Relaxed structures: In3Ga4AlN8

The amount of C in In3Ga4AlN8 was varied, by putting it in place of one N atom (site 4 of 8) in cells of 32 and 16 atoms. In each cell the atoms and the lattice relaxed.

In3Ga4AlN8 (Pm), relaxed in PBE (Quantum ESPRESSO):
{"group": "Pm", "cell": {"a": 5.802, "b": 3.329, "c": 10.85, "beta": 90.52}, "sites": [["Al", "1b", 0.8325, 0.5, 0.5053], ["Ga", "1a", 0.341, 0, 0.9939], ["Ga", "1a", 0.6638, 0, 0.2584], ["Ga", "1a", 0.6722, 0, 0.7433], ["Ga", "1b", 0.1654, 0.5, 0.7518], ["In", "1a", 0.3331, 0, 0.5076], ["In", "1b", 0.1623, 0.5, 0.2459], ["In", "1b", 0.8267, 0.5, 0.9978], ["N", "1a", 0.341, 0, 0.8069], ["N", "1a", 0.3489, 0, 0.3121], ["N", "1a", 0.6481, 0, 0.0744], ["N", "1a", 0.6928, 0, 0.5613], ["N", "1b", 0.1376, 0.5, 0.5709], ["N", "1b", 0.1861, 0.5, 0.0463], ["N", "1b", 0.8168, 0.5, 0.3245], ["N", "1b", 0.8319, 0.5, 0.7997]]}

In3Ga4AlN8 (Pm), relaxed in r2SCAN (VASP):
{"group": "Pm", "cell": {"a": 5.759, "b": 3.3, "c": 10.76, "beta": 90.56}, "sites": [["Al", "1b", 0.8326, 0.5, 0.5053], ["Ga", "1a", 0.3414, 0, 0.9936], ["Ga", "1a", 0.6635, 0, 0.2586], ["Ga", "1a", 0.6724, 0, 0.743], ["Ga", "1b", 0.1648, 0.5, 0.7519], ["In", "1a", 0.3332, 0, 0.5082], ["In", "1b", 0.1622, 0.5, 0.2457], ["In", "1b", 0.8265, 0.5, 0.9978], ["N", "1a", 0.3413, 0, 0.8066], ["N", "1a", 0.3496, 0, 0.3124], ["N", "1a", 0.6473, 0, 0.0749], ["N", "1a", 0.6934, 0, 0.5613], ["N", "1b", 0.1367, 0.5, 0.5713], ["N", "1b", 0.1868, 0.5, 0.0457], ["N", "1b", 0.8166, 0.5, 0.3245], ["N", "1b", 0.8318, 0.5, 0.7994]]}

C substituting for N (site 4 of 8) in In3Ga4AlN8 (Pm), 6.25% C, relaxed in PBE (Quantum ESPRESSO):
32
Lattice="0 -6.6599 0 5.7972 -3.33 -0.0192 -0.0359 3.33 10.932" pbc="T T T"
N 1.075 -4.995 0.512
N 1.082 -1.665 0.498
N 3.74 -6.676 0.776
N 3.74 -3.314 0.776
In 0.933 -4.995 2.684
In 0.92 -1.665 2.659
Ga 3.853 -6.662 2.775
Ga 3.853 -3.328 2.775
N 2.018 -6.665 3.402
N 2.018 -3.325 3.402
C 4.717 -4.995 3.539
N 4.721 -1.665 3.529
In 1.922 -3.325 5.537
Al 4.806 -1.665 5.518
In 1.922 -0.005 5.537
Al 4.812 -4.995 5.562
N 3.992 -6.673 6.158
N 0.784 -4.995 6.235
N 3.992 -3.317 6.158
N 0.797 -1.665 6.265
Ga 3.865 -3.322 8.126
Ga 3.865 -0.008 8.126
Ga 0.937 -1.665 8.217
Ga 0.929 1.665 8.209
N 4.793 -4.995 8.72
N 4.797 -1.665 8.747
N 1.94 -3.33 8.82
N 1.94 0 8.82
Ga 1.933 -3.332 10.843
Ga 1.933 0.002 10.843
In 4.761 -4.995 10.867
In 4.754 -1.665 10.902

C substituting for N (site 4 of 8) in In3Ga4AlN8 (Pm), 12.5% C, spin-polarized, relaxed in PBE (Quantum ESPRESSO):
16
Lattice="0 -3.318 0 -5.8194 0 0.0068 0.0126 0 -11.004" pbc="T T T"
N -4.725 -1.659 -10.489
N -2.069 0 -10.237
In -4.879 -1.659 -8.313
Ga -1.965 0 -8.253
N -3.775 0 -7.572
C -1.061 -1.659 -7.414
Al -0.955 -1.659 -5.367
In -3.847 0 -5.426
N -1.787 0 -4.756
N -4.984 -1.659 -4.691
Ga -1.912 0 -2.793
Ga -4.845 -1.659 -2.731
N -0.965 -1.659 -2.19
N -3.84 0 -2.111
Ga -3.853 0 -0.094
In -0.999 -1.659 -0.037

C substituting for N (site 4 of 8) in In3Ga4AlN8 (Pm), 12.5% C, spin-polarized, relaxed in r2SCAN (VASP):
16
Lattice="0 -3.2879 0 -5.7766 0 0.0061 0.0111 0 -10.9215" pbc="T T T"
N -4.692 -1.644 -10.419
N -2.065 0 -10.159
In -4.84 -1.644 -8.258
Ga -1.956 0 -8.196
N -3.743 0 -7.514
C -1.053 -1.644 -7.356
In -3.817 0 -5.381
Al -0.945 -1.644 -5.318
N -1.771 0 -4.718
N -4.95 -1.644 -4.649
Ga -1.897 0 -2.774
Ga -4.811 -1.644 -2.707
N -0.959 -1.644 -2.176
N -3.81 0 -2.099
Ga -3.826 0 -0.101
In -0.996 -1.644 -0.039
